Computed properties of Zn5Hg2SeTe6 (Imm2)

This crystal was modelled from Cd5Hg2SeTe6 (Imm2; itself made from CdTe by substitution) by replacing Cd by Zn.

The geometry is from r2SCAN (our DFT code, 500 eV cutoff) under symmetry constraints. Single-point runs followed with the hybrid HSE06 (our DFT code). Values from PBE (our DFT code) follow a separate relaxation.

Computing times, on virtual CPUs of a shared Intel Xeon (Granite Rapids) server
Method | k-points | One run
r2SCAN (our DFT code) | 6×6×6 | 3.8 min on 6 CPUs
r2SCAN (VASP) | 6×6×6 | not given
PBE (our DFT code) | 6×6×6 | 3.3 min on 4 CPUs
HSE06 (our DFT code) | 3×3×3 | 4 min on 6 CPUs
One run is the wall time to compute the 14-atom cell from scratch, at fixed geometry with those k-points, plus any analysis of its bands, orbitals and charges, which differs between methods.

Spin-orbit coupling is left out of the properties listed below, though the crystal holds Hg and Te.

data_Zn5Hg2SeTe6
_symmetry_space_group_name_H-M 'Imm2'
_symmetry_Int_Tables_number 44
_cell_length_a 4.358
_cell_length_b 30.631
_cell_length_c 6.168
_cell_angle_alpha 90
_cell_angle_beta 90
_cell_angle_gamma 90
loop_
_atom_site_label
_atom_site_fract_x
_atom_site_fract_y
_atom_site_fract_z
Se1 0 0 0.7446
Zn1 0 0.0634 0.9965
Zn2 0 0.2126 0.9948
Zn3 0 0.5 0.027
Te1 0 0.4348 0.7439
Te2 0 0.1385 0.7793
Te3 0 0.2813 0.7342
Hg1 0 0.3568 0.9904

Hg has 4 Te at 2.80 to 2.83 Å.

Property | r2SCAN | HSE06 | PBE
Band gap (eV) | 0.81 | 1.26 | 0.25
Formation energy (eV/atom) | −0.477 | n/a | −0.392
Volume per atom (Å³) | 29.41 | n/a | 30.43
Harmonic-mean electron mass (m_e) | 0.078 | n/a | n/a
Harmonic-mean hole mass (m_e) | 0.37 | n/a | n/a

In r2SCAN the gap is nearly direct; the valence edge is mainly Te p; the conduction edge is mainly Zn s and Te s. mBJ in the program VASP has no result, as it failed a test of convergence.

At 0 K, the machine-learned potential PET-MAD-S 1.6+D3(BJ) finds no imaginary vibration in a supercell of 56 atoms.